Relaxed structures: PtF4

Films of PtF4 with (100) faces were cut to different thicknesses. Each has the bulk's composition, and bare surfaces. The in-plane lattice was held at the bulk's, and all atoms relaxed.

PtF4 (Fdd2), relaxed in PBEsol (GPAW):
{"group": "Fdd2", "cell": {"a": 9.297, "b": 9.485, "c": 5.828}, "sites": [["F", "16b", 0.1149, 0.0899, 0.0348], ["F", "16b", 0.1153, 0.09, 0.5124], ["Pt", "8a", 0, 0, 0.2536]]}

The (100) surface of PtF4 (Fdd2), 7.0 Å film, relaxed in PBEsol (GPAW):
15
Lattice="5.5663 -0.0001 0 -2.5153 4.9656 0 0 0 19.793" pbc="T T F"
F 0.939 4.877 6.343
F -0.634 2.09 6.726
Pt 3.267 1.508 7.274
F 1.573 1.032 7.829
F 3.072 3.319 8.137
F 4.578 0.563 9.243
F 0.623 3.287 9.234
Pt 2.312 3.763 9.897
F 2.651 2.041 10.559
F -1.566 4.338 10.55
F 1.572 4.24 11.656
F 0.21 1.869 11.964
Pt -0.131 3.596 12.519
F 2.151 0.379 13.067
F 3.926 3.041 13.45

The (100) surface of PtF4 (Fdd2), 11.6 Å film, relaxed in PBEsol (GPAW):
25
Lattice="5.5663 -0.0001 0 -2.5153 4.9656 0 0 0 24.4417" pbc="T T F"
F 0.992 4.849 6.361
F -0.519 2.023 6.797
Pt 3.367 1.459 7.34
F 1.649 1.023 7.864
F 3.227 3.28 8.233
F 0.641 3.404 9.028
F 4.694 0.617 9.204
Pt 2.258 3.781 9.867
F 2.465 2.029 10.53
F -1.514 4.35 10.659
F -0.241 2.027 11.434
F 1.265 4.37 11.467
Pt -0.511 3.698 12.221
F 1.801 0.62 12.975
F 3.443 3.183 13.008
F 0.524 3.098 13.782
F 4.737 0.633 13.912
Pt 0.827 1.24 14.575
F 2.47 1.983 15.237
F -1.294 4.593 15.414
F -0.058 1.879 16.208
F 1.693 4.415 16.578
Pt 3.821 1.18 17.101
F 3.565 2.934 17.644
F 2.352 0.593 18.081

The (100) surface of PtF4 (Fdd2), 13.9 Å film, relaxed in PBEsol (GPAW):
30
Lattice="5.5663 -0.0001 0 -2.5153 4.9656 0 0 0 26.766" pbc="T T F"
F 3.612 2.576 6.047
F 4.767 0.221 6.334
Pt 4.089 1.504 7.489
F 2.516 0.827 8.202
F 0.927 3.125 8.621
F 3.712 3.126 8.655
F 4.965 0.501 8.994
Pt 2.251 3.659 9.852
F 2.195 2.017 10.762
F -0.571 2.036 11.086
F -1.883 4.413 11.08
F 0.876 4.392 11.072
Pt -0.559 3.517 12.223
F 3.652 2.837 13.319
F 2.074 0.225 13.387
F 4.91 0.354 13.447
F 0.816 2.708 13.379
Pt 0.698 1.034 14.543
F -0.625 1.93 15.686
F 2.134 1.909 15.694
F -1.828 4.519 15.68
F 0.937 4.5 16.004
Pt 3.508 1.176 16.914
F 3.707 2.984 17.772
F 2.184 0.642 18.145
F 4.97 0.643 18.111
F 1.259 3.31 18.564
Pt 2.831 3.987 19.277
F 3.509 2.704 20.432
F 4.87 0.093 20.719
